Monoclinic Ag2Nb2N3F3 from first principles

This crystal was derived from Li2Nb2N3F3 (C2; itself made from LiOsO3 by substitution) by replacing Li by Ag.

The DFT code relaxed the cell in PBEsol, with the DFT code's soft PAW datasets, plane waves to 420 eV, Gaussian smearing of 0.02 eV. A copy was also relaxed with the machine-learned potential SevenNet-0 and r2SCAN.

Computing times, on virtual CPUs of a shared Intel Xeon (Granite Rapids) server
Method | k-points | One run
PBEsol | 6×6×6 | 2.4 min on 1 CPU
r2SCAN | 6×6×6 | 97 s on 1 CPU
SevenNet-0 | n/a | under 1 s on 1 CPU
One run is the wall time to compute the 10-atom cell from scratch, at fixed geometry with those k-points, plus any analysis of its bands, orbitals and charges, which differs between methods.

data_Ag2Nb2N3F3
_symmetry_space_group_name_H-M 'C2'
_symmetry_Int_Tables_number 5
_cell_length_a 9.752
_cell_length_b 5.531
_cell_length_c 5.855
_cell_angle_alpha 90
_cell_angle_beta 126.2
_cell_angle_gamma 90
loop_
_atom_site_label
_atom_site_fract_x
_atom_site_fract_y
_atom_site_fract_z
Ag1 0 0.2979 0.5
Ag2 0 0.7367 0
N1 0.3274 0.0038 0.5726
N2 0 0.1326 0
F1 0 0.8536 0.5
F2 0.2708 0.9821 0.0055
Nb1 0.2238 0.2536 0.272

Property | Method and value
Band gap (eV) | PBEsol gives 1.20, r2SCAN gives 1.47
Formation energy (eV/atom) | PBEsol gives −1.220, SevenNet-0 gives −1.127, r2SCAN gives −1.424
Volume per atom (Å³) | PBEsol gives 12.74, SevenNet-0 gives 13.54, r2SCAN gives 13.00
Bulk modulus (GPa) | PBEsol gives 108
Harmonic-mean electron mass (m_e) | PBEsol gives 1.694, r2SCAN gives 1.626
Shear modulus (GPa) | PBEsol gives 20

In PBEsol the valence edge is mainly N p and Ag d; the conduction edge is mainly Nb d.

At 0 K, PBEsol finds no imaginary vibration at the zone centre, though SevenNet-0 finds it unstable against strain.